Mg3ZnCd6S2Te8 (P1)

This crystal was built from Mg2Cd3STe4 (Imm2; itself made from CdTe by substitution) by replacing 25% of the Mg by Zn in an ordered pattern.

The geometry is from r2SCAN (VASP, 450 eV cutoff). Single-point runs followed with G0W0@PBEsol (VASP).

Computing times, on virtual CPUs of a shared Intel Xeon server
Method | k-points | One run
r2SCAN (VASP) | 3×3×3 | 6.2 min on 12 CPUs
HSE06 (VASP) | 2×2×2 | 5.5 min on 16 CPUs
G0W0@PBEsol (VASP) | 2×1×2 | 36 min on 16 CPUs
One run is the wall time to compute the 20-atom cell from scratch, at fixed geometry with those k-points, plus any analysis of its bands, orbitals and charges, which differs between methods.

The G0W0@PBEsol gap is rough, as its basis and k-mesh aren't fully converged. Spin-orbit coupling is left out of the properties listed below, though the crystal holds Te. The formation energy's elemental references include the S8 molecule.

The crystal is triclinic (P1). Its primitive cell in extended XYZ format, in Å:
20
Lattice="-4.4935 -0.0046 -6.2813 -4.4934 0.0048 6.2813 2.2464 11.2378 3.1491" pbc="T T T"
Zn -2.254 9.253 3.082
Mg -6.744 9.267 3.061
Mg -4.495 1.981 6.205
Mg -4.488 1.911 -0.058
S -4.494 0.007 4.758
S -2.247 11.141 1.664
Cd -2.237 4.579 3.07
Cd -6.746 4.501 3.08
Cd -4.493 6.765 6.209
Cd -4.493 6.746 -0.077
Cd -0.004 11.191 0.259
Cd -4.489 11.21 0.251
Te -2.239 2.16 1.568
Te -6.744 2.118 1.557
Te -4.49 4.369 4.753
Te -4.494 4.326 -1.509
Te -6.74 6.888 1.61
Te -2.247 7 1.621
Te -4.427 9.108 4.618
Te -0.075 9.11 4.622

At 0 K, the machine-learned potential PET-MAD-S 1.6 finds no imaginary vibration in a supercell of 80 atoms.

Method | Band gap (eV) | Formation energy (eV/atom) | Volume per atom (Å³) | Harmonic-mean electron mass (m_e)
r2SCAN | 1.34 | −0.767 | 31.71 | 0.144
G0W0@PBEsol | 1.58 | n/a | n/a | n/a

In r2SCAN the gap is nearly direct in this ordered cell; the valence edge is mainly Te p; the conduction edge is mainly Cd s and Te s. vdW-DF2 typically makes a semiconductor's gap 1.0 eV too narrow. VdW-DF2 in the program VASP disagrees on the band gap, giving 0.68 eV. PBEsol in the program VASP disagrees on the band gap, giving 0.82 eV.